Relaxed structures: W4GeSi7

One point defect at a time was put into W4GeSi7: Si vacancy (site 3 of 5); Si vacancy (site 4 of 5); Si vacancy (site 5 of 5). The perfect cell has 24 atoms. Its lattice was held, and the atoms relaxed.

W4GeSi7 (Amm2), relaxed in r2SCAN (VASP):
{"group": "Amm2", "cell": {"a": 3.227, "b": 6.462, "c": 15.695}, "sites": [["Ge", "2b", 0.5, 0, 0.1671], ["Si", "2b", 0.5, 0, 0.3336], ["Si", "2b", 0.5, 0, 0.6685], ["Si", "2b", 0.5, 0, 0.833], ["Si", "4d", 0, 0.2449, 0.5809], ["Si", "4d", 0, 0.2486, 0.9172], ["W", "2b", 0.5, 0, 0.4998], ["W", "2b", 0.5, 0, 0.9989], ["W", "4d", 0, 0.2469, 0.7514]]}

A neutral Si vacancy (site 3 of 5) in W4GeSi7 (Amm2), 24-atom cell, relaxed in r2SCAN (VASP):
23
Lattice="6.4531 0 0 0 -6.4617 0 -3.2266 3.2308 -7.8477" pbc="T T T"
W -3.196 0.026 -7.829
W -0.03 0.026 -7.829
W -3.191 3.191 -7.811
W -0.035 3.191 -7.811
Si 1.613 -1.623 -6.689
Si -1.613 -1.623 -6.548
Si -1.613 1.608 -6.538
Si 1.613 1.614 -6.548
Si 0.023 -3.209 -5.236
Si 3.204 -3.209 -5.236
Si 0.023 -0.025 -5.24
Si 3.203 -0.025 -5.24
W -1.613 1.636 -4.01
W 1.613 -4.825 -3.945
W -1.613 -1.639 -3.945
W 1.613 -1.632 -3.937
Si -0.05 -3.273 -2.605
Si 3.277 -3.273 -2.605
Ge -0.069 0.077 -2.568
Ge 3.296 0.077 -2.568
Si 1.613 -4.813 -1.268
Si 4.84 -1.666 -1.27
Si 1.613 -1.646 -1.316

A neutral Si vacancy (site 3 of 5) in W4GeSi7 (Amm2), 24-atom cell, relaxed in PBE (GPAW):
23
Lattice="6.4881 0 0 0 -6.4973 0 -3.244 3.2487 -7.9255" pbc="T T T"
W -3.213 0.026 -7.908
W -0.031 0.026 -7.908
W -3.208 3.207 -7.889
W -0.036 3.207 -7.889
Si 1.622 -1.632 -6.764
Si -1.622 -1.633 -6.61
Si -1.622 1.615 -6.606
Si 1.622 1.622 -6.61
Si 0.025 -3.226 -5.289
Si 3.219 -3.226 -5.289
Si 0.025 -0.027 -5.291
Si 3.219 -0.027 -5.291
W -1.622 1.647 -4.053
W 1.622 -4.851 -3.985
W -1.622 -1.649 -3.985
W 1.622 -1.643 -3.978
Si -0.06 -3.299 -2.624
Si 3.304 -3.299 -2.624
Ge -0.08 0.09 -2.586
Ge 3.324 0.09 -2.586
Si 1.622 -4.839 -1.282
Si 1.622 -1.654 -1.339
Si 4.866 -1.677 -1.284

A neutral Si vacancy (site 4 of 5) in W4GeSi7 (Amm2), 24-atom cell, relaxed in r2SCAN (VASP):
23
Lattice="6.4531 0 0 0 -6.4617 0 -3.2266 3.2308 -7.8477" pbc="T T T"
W 0 -3.231 -7.828
W 3.227 -3.231 -7.825
W 0 0 -7.779
W 3.227 0 -7.84
Si -1.634 -1.64 -6.546
Si 1.634 -1.64 -6.546
Si -1.634 1.64 -6.546
Si 1.634 1.64 -6.546
Si 0 -3.231 -5.235
Si 0 0 -5.245
Si 3.227 0 -5.238
Si 3.227 -3.231 -5.096
W -1.575 -1.602 -3.962
W 1.575 -1.602 -3.962
W -1.575 1.602 -3.962
W 1.575 1.602 -3.962
Si 0 -3.231 -2.644
Ge 0 0 -2.567
Ge 3.227 0 -2.621
Si 1.678 -4.738 -1.32
Si 4.775 -4.738 -1.32
Si 1.678 -1.724 -1.32
Si 4.775 -1.724 -1.32

A neutral Si vacancy (site 4 of 5) in W4GeSi7 (Amm2), 24-atom cell, relaxed in PBE (GPAW):
23
Lattice="6.4881 0 0 0 -6.4973 0 -3.244 3.2487 -7.9255" pbc="T T T"
W 0 -3.249 -7.906
W 3.244 -3.249 -7.9
W 0 0 -7.854
W 3.244 0 -7.918
Si -1.644 -1.65 -6.61
Si 1.644 -1.65 -6.61
Si -1.644 1.65 -6.61
Si 1.644 1.65 -6.61
Si 0 -3.249 -5.289
Si 0 0 -5.294
Si 3.244 0 -5.292
Si 3.244 -3.249 -5.138
W -1.584 -1.612 -4.001
W 1.584 -1.612 -4.001
W -1.584 1.612 -4.001
W 1.584 1.612 -4.001
Si 0 -3.249 -2.668
Ge 0 0 -2.585
Ge 3.244 0 -2.645
Si 1.695 -4.756 -1.34
Si 4.793 -4.756 -1.34
Si 1.695 -1.741 -1.34
Si 4.793 -1.741 -1.34

A neutral Si vacancy (site 5 of 5) in W4GeSi7 (Amm2), 24-atom cell, relaxed in r2SCAN (VASP):
23
Lattice="6.4531 0 0 0 -6.4617 0 -3.2266 3.2308 -7.8477" pbc="T T T"
W 0 -3.231 -7.831
W 0 0 -7.836
W 3.227 0 -7.843
Si -1.675 -1.68 -6.509
Si 1.675 -1.68 -6.509
Si -1.675 1.68 -6.509
Si 1.675 1.68 -6.509
Si 0 0 -5.276
Si 0 -3.231 -5.225
Si 3.227 0 -5.231
W -1.578 -1.605 -3.928
W 1.578 -1.605 -3.928
W -1.578 1.605 -3.928
W 1.578 1.605 -3.928
Si 3.227 -3.231 -2.782
Si 0 -3.231 -2.636
Ge 0 0 -2.608
Ge 3.227 0 -2.617
Si 1.633 -4.791 -1.278
Si 4.82 -4.791 -1.278
Si 1.633 -1.671 -1.278
Si 4.82 -1.671 -1.278
W 0 0 -0.04

A neutral Si vacancy (site 5 of 5) in W4GeSi7 (Amm2), 24-atom cell, relaxed in PBE (GPAW):
23
Lattice="6.4881 0 0 0 -6.4973 0 -3.244 3.2487 -7.9255" pbc="T T T"
W 0 -3.249 -7.908
W 0 0 -7.914
W 3.244 0 -7.92
Si -1.694 -1.7 -6.566
Si 1.694 -1.7 -6.566
Si -1.694 1.7 -6.566
Si 1.694 1.7 -6.566
Si 0 -3.249 -5.281
Si 0 0 -5.337
Si 3.244 0 -5.286
W -1.586 -1.615 -3.97
W 1.586 -1.615 -3.97
W -1.586 1.615 -3.97
W 1.586 1.615 -3.97
Si 3.244 -3.249 -2.82
Si 0 -3.249 -2.66
Ge 0 0 -2.637
Ge 3.244 0 -2.641
Si 1.644 -4.815 -1.29
Si 4.845 -4.815 -1.29
Si 1.644 -1.682 -1.29
Si 4.845 -1.682 -1.29
W 0 0 -0.042
